Ti10V3Ge (P63/mmc)

The starting structure is that of Hf10Mo3Si (P63/mmc), with Mo replaced by V, Si replaced by Ge, and Hf replaced by Ti.

VASP relaxed the atoms and the lattice in PBE, with PBE PAW potentials (Ti_pv, V_pv, Ge_d), a 520 eV cutoff, Gaussian smearing of 0.1 eV and 4×4×3 k-points along the computed cell's own vectors. The spins are collinear and spin–orbit coupling is left out, so no moment has an orbital part. An atom's moment is the part within a sphere round it, so the atoms' moments needn't add up to the cell's.

Computing times, on virtual CPUs of a shared Intel Xeon server
Method | k-points | Work | Runs | Total CPU time
PBE (VASP) | 4×4×3 | 1 cell of 28 atoms, relaxed | 5 | 7.2 h
A total includes any relaxation, mostly from another method's geometry, and further runs for band edges, spin states, other properties or references, whose cells and meshes can differ.

The PBE formation energy is against the pure elements, each relaxed by the same method, and has no fitted corrections. In a test on known compounds, such values lay typically 0.05 eV per atom from measured enthalpies, and over 0.18 in one case of ten. It doesn't show whether the crystal is stable against other compounds.

The crystal is hexagonal (P63/mmc). Its 28-atom cell in POSCAR format:
Ti10V3Ge
1.0
7.9442 0 0
-3.9721 6.8799 0
0 0 8.5425
Ti V Ge
20 6 2
Direct
0.7991 0.5981 0.9628
0.4019 0.2009 0.9628
0.7991 0.2009 0.9628
0.2009 0.4019 0.0372
0.5981 0.7991 0.0372
0.2009 0.7991 0.0372
0.2009 0.4019 0.4628
0.5981 0.7991 0.4628
0.2009 0.7991 0.4628
0.7991 0.5981 0.5372
0.4019 0.2009 0.5372
0.7991 0.2009 0.5372
0.4612 0.9224 0.75
0.0776 0.5388 0.75
0.4612 0.5388 0.75
0.5388 0.0776 0.25
0.9224 0.4612 0.25
0.5388 0.4612 0.25
0 0 0
0 0 0.5
0.1152 0.2304 0.75
0.7696 0.8848 0.75
0.1152 0.8848 0.75
0.8848 0.7696 0.25
0.2304 0.1152 0.25
0.8848 0.1152 0.25
0.6667 0.3333 0.75
0.3333 0.6667 0.25

Spin moments in μB, in the same order of atoms:
PBE: 0.00 0.00 0.00 0.00 0.00 0.00 0.00 0.00 0.00 0.00 0.00 0.00 0.00 0.00 0.00 0.00 0.00 0.00 0.00 0.00 0.00 0.00 0.00 0.00 0.00 0.00 0.00 0.00

Net spin moment of the 28-atom cell: PBE gives 0.00 μB
Formation energy: PBE gives −0.040 eV/atom
Volume: PBE gives 16.67 Å³ per atom

In PBE the state given has no atom with a moment of 0.1 μB or more, and no gap or one of under 0.1 eV. Its spins started with sizes of 2.5 μB on V. The crystal was first relaxed from a start with parallel spins, and two other patterns of signs were then tried at that geometry. Both ended with much the same moments as the first. An order that wasn't tried may lie lower. The relaxation kept the symmetry of the atoms and their starting spins. Any distortions of under 0.02 Å were then averaged out.